Relaxed structures: Hf2TiCrN4

Films of Hf2TiCrN4 with (100) faces were cut to different thicknesses. Each has the bulk's composition, and bare surfaces. The in-plane lattice was held at the bulk's, and all atoms relaxed.

Hf2TiCrN4 (I-4m2), spin-polarized, relaxed in PBEsol:
{"group": "I-4m2", "cell": {"a": 4.379, "c": 8.621}, "sites": [["Cr", "2d", 0, 0.5, 0.75], ["Hf", "2b", 0, 0, 0.5], ["Hf", "2c", 0, 0.5, 0.25], ["N", "4e", 0, 0, 0.2462], ["N", "4f", 0, 0.5, 0.5057], ["Ti", "2a", 0, 0, 0]]}

The (100) surface of Hf2TiCrN4 (I-4m2), 6.6 Å film, spin-polarized, relaxed in r2SCAN:
24
Lattice="4.4112 0 0 0 8.7373 0 0 0 17.3788" pbc="T T F"
Cr 0 2.228 6.349
N 2.206 2.224 6.429
N 0 4.373 6.447
N 0 8.729 6.433
N 2.206 6.539 6.502
Hf 2.206 0.08 6.582
Hf 0 6.518 6.605
Ti 2.206 4.255 6.67
Ti 0 0.156 8.689
N 0 2.137 8.689
Hf 2.206 2.193 8.689
Hf 0 4.233 8.689
N 2.206 4.437 8.689
N 0 6.566 8.689
Cr 2.206 6.558 8.689
N 2.206 8.676 8.689
Ti 2.206 4.255 10.709
Hf 2.206 0.08 10.797
Hf 0 6.518 10.774
N 2.206 2.224 10.95
N 0 4.373 10.932
N 2.206 6.539 10.877
N 0 8.729 10.946
Cr 0 2.228 11.03

The (100) surface of Hf2TiCrN4 (I-4m2), 6.6 Å film, spin-polarized, relaxed in PBEsol:
24
Lattice="4.3788 0 0 0 8.6212 0 0 0 17.3788" pbc="T T F"
N 0 0.02 6.446
N 2.189 2.209 6.445
N 0 4.277 6.451
N 2.189 6.437 6.453
Hf 2.189 0.063 6.587
Cr 0 2.213 6.555
Hf 0 6.433 6.615
Ti 2.189 4.232 6.675
Ti 0 0.074 8.689
N 0 2.109 8.689
Hf 2.189 2.146 8.689
Hf 0 4.239 8.689
N 2.189 4.364 8.689
N 0 6.492 8.689
Cr 2.189 6.468 8.689
N 2.189 8.553 8.689
Ti 2.189 4.232 10.704
Hf 2.189 0.063 10.792
Cr 0 2.213 10.824
Hf 0 6.433 10.764
N 0 0.02 10.932
N 2.189 2.209 10.934
N 0 4.277 10.928
N 2.189 6.437 10.926

The (100) surface of Hf2TiCrN4 (I-4m2), 8.8 Å film, spin-polarized, relaxed in r2SCAN:
32
Lattice="4.4112 0 0 0 8.7373 0 0 0 19.5683" pbc="T T F"
N 0 0.024 6.436
Cr 0 2.239 6.393
N 2.206 6.543 6.404
Hf 2.206 0.084 6.538
N 2.206 2.225 6.5
N 0 4.345 6.49
Hf 0 6.513 6.538
Ti 2.206 4.287 6.673
Cr 2.206 6.543 8.605
N 0 6.566 8.59
N 2.206 8.679 8.595
Hf 0 4.315 8.744
N 2.206 4.426 8.66
Ti 0 0.033 8.76
N 0 2.154 8.823
Hf 2.206 2.187 8.753
N 2.206 6.522 10.745
Ti 2.206 4.401 10.808
Hf 0 6.555 10.816
Hf 2.206 8.683 10.824
N 0 0.057 10.909
Cr 0 2.174 10.963
N 2.206 2.197 10.978
N 0 4.31 10.973
Ti 0 8.656 12.895
Hf 2.206 2.145 13.03
Hf 0 4.452 13.03
N 2.206 4.393 13.132
N 0 6.593 13.068
N 2.206 8.714 13.078
N 0 2.174 13.164
Cr 2.206 6.607 13.175

The (100) surface of Hf2TiCrN4 (I-4m2), 8.8 Å film, spin-polarized, relaxed in PBEsol:
32
Lattice="4.3788 0 0 0 8.6212 0 0 0 19.5683" pbc="T T F"
N 2.189 6.437 6.366
N 0 0.039 6.483
N 2.189 2.215 6.53
N 0 4.269 6.514
Hf 2.189 0.067 6.552
Cr 0 2.216 6.579
Hf 0 6.427 6.554
Ti 2.189 4.26 6.696
Cr 2.189 6.449 8.592
N 0 6.491 8.605
N 2.189 8.557 8.606
Ti 0 0.051 8.746
N 2.189 4.357 8.687
N 0 2.114 8.791
Hf 2.189 2.144 8.769
Hf 0 4.256 8.752
Ti 2.189 4.361 10.822
N 2.189 6.424 10.778
Hf 0 6.455 10.8
Hf 2.189 8.567 10.816
N 0 0.046 10.881
Cr 0 2.139 10.977
N 2.189 2.18 10.963
N 0 4.246 10.962
Ti 0 8.571 12.872
Hf 2.189 2.116 13.014
Hf 0 4.377 13.016
N 0 6.525 13.038
Cr 2.189 6.527 12.989
N 2.189 4.35 13.085
N 2.189 8.58 13.054
N 0 2.126 13.203

The (100) surface of Hf2TiCrN4 (I-4m2), 10.9 Å film, spin-polarized, relaxed in r2SCAN (doubtful):
40
Lattice="4.4112 0 0 0 8.7373 0 0 0 21.7577" pbc="T T F"
N 0 0.013 6.439
Cr 0 2.24 6.395
N 2.206 6.553 6.401
Hf 2.206 0.067 6.537
N 2.206 2.211 6.469
N 0 4.363 6.462
Ti 2.206 4.31 6.624
Hf 0 6.522 6.554
Cr 2.206 6.547 8.622
N 0 6.567 8.637
N 2.206 8.682 8.631
Ti 0 0.081 8.719
Hf 2.206 2.193 8.698
Hf 0 4.296 8.707
N 2.206 4.434 8.682
N 0 2.158 8.759
N 0 0.018 10.879
Cr 0 2.136 10.879
N 2.206 2.178 10.879
N 0 4.332 10.879
Ti 2.206 4.322 10.879
Hf 0 6.548 10.879
N 2.206 6.529 10.879
Hf 2.206 8.734 10.879
Ti 0 0.081 13.039
N 0 2.158 12.998
Hf 2.206 2.193 13.06
Hf 0 4.296 13.051
N 2.206 4.434 13.076
Cr 2.206 6.547 13.135
N 0 6.567 13.12
N 2.206 8.682 13.127
Ti 2.206 4.31 15.134
Hf 2.206 0.067 15.22
Hf 0 6.522 15.204
N 0 0.013 15.319
N 2.206 2.211 15.289
N 0 4.363 15.295
Cr 0 2.24 15.363
N 2.206 6.553 15.357

The (100) surface of Hf2TiCrN4 (I-4m2), 10.9 Å film, spin-polarized, relaxed in PBEsol:
40
Lattice="4.3788 0 0 0 8.6212 0 0 0 21.7577" pbc="T T F"
N 2.189 6.447 6.394
N 0 0.035 6.483
N 2.189 2.214 6.493
N 0 4.283 6.482
Hf 2.189 0.065 6.56
Cr 0 2.228 6.577
Hf 0 6.436 6.579
Ti 2.189 4.271 6.666
Cr 2.189 6.449 8.605
N 2.189 8.556 8.646
Ti 0 0.059 8.739
N 0 2.116 8.749
Hf 2.189 2.15 8.727
Hf 0 4.261 8.723
N 2.189 4.362 8.698
N 0 6.495 8.657
N 0 0.021 10.879
Cr 0 2.111 10.879
N 2.189 2.168 10.879
N 0 4.255 10.879
Ti 2.189 4.319 10.879
Hf 0 6.45 10.879
N 2.189 6.421 10.879
Hf 2.189 8.585 10.879
Ti 0 0.059 13.019
N 0 2.116 13.009
Hf 2.189 2.15 13.031
Hf 0 4.261 13.035
N 2.189 4.362 13.06
N 0 6.495 13.101
N 2.189 8.556 13.111
Cr 2.189 6.449 13.153
Ti 2.189 4.271 15.092
Hf 2.189 0.065 15.197
Cr 0 2.228 15.181
Hf 0 6.436 15.178
N 0 0.035 15.275
N 2.189 2.214 15.264
N 0 4.283 15.276
N 2.189 6.447 15.364
